Monoclinic BaCaCu2AsP from first principles

This crystal was derived from BaCaAg2As2 (P-3m1) by replacing 50% of the As by P in an ordered pattern, then replacing Ag by Cu.

How was it computed?
The DFT code relaxed the cell in r2SCAN, with the DFT code's soft PAW datasets, plane waves to 500 eV, Gaussian smearing of 0.1 eV. A copy was also relaxed with PBEsol and the machine-learned potential MACE-MPA-0.

Computing times, on virtual CPUs of a shared AMD EPYC server
Method | k-points | One run
r2SCAN | 7×5×7 | 1.9 min on 2 CPUs
PBEsol | 7×5×7 | 2.3 min on 1 CPU
r2SCAN+SOC | 7×5×7 | 2.2 min on 4 CPUs
HSE06 | 7×5×7 | 83 s on 12 CPUs
MACE-MPA-0 | n/a | under 1 s on 1 CPU
One run is the wall time to compute the 12-atom cell from scratch, at fixed geometry with those k-points, plus any analysis of its bands, orbitals and charges, which differs between methods.

The formation energy's elemental references include orthorhombic P. The density of states is a broadened average over interpolated bands, and can be 20% or more from the value at the Fermi level itself.

Where are the atoms?
data_BaCaCu2AsP
_symmetry_space_group_name_H-M 'C2/m'
_symmetry_Int_Tables_number 12
_cell_length_a 18.583
_cell_length_b 4.168
_cell_length_c 7.228
_cell_angle_alpha 90
_cell_angle_beta 112.88
_cell_angle_gamma 90
loop_
_atom_site_label
_atom_site_fract_x
_atom_site_fract_y
_atom_site_fract_z
Ca1 0 0 0
Ca2 0 0.5 0.5
P1 0.1128 0 0.4451
As1 0.3862 0 0.0528
Cu1 0.1117 0 0.7666
Cu2 0.6106 0 0.2879
Ba1 0.2496 0 0.253

What does the calculation predict?
Property | r2SCAN | PBEsol | MACE-MPA-0
Formation energy (eV/atom) | −0.931 | −0.820 | −0.787
Volume per atom (Å³) | 21.49 | 20.78 | 21.86
Bulk modulus (GPa) | n/a | n/a | 57
Density of states within 0.4 eV of E_F (states/eV per atom) | 0.15 | 0.19 | n/a
Highest phonon at Γ (cm⁻¹) | 295 | 303 | 267

It has no band gap in r2SCAN.

What is known of its stability?
At 0 K, r2SCAN finds no imaginary vibration at the zone centre.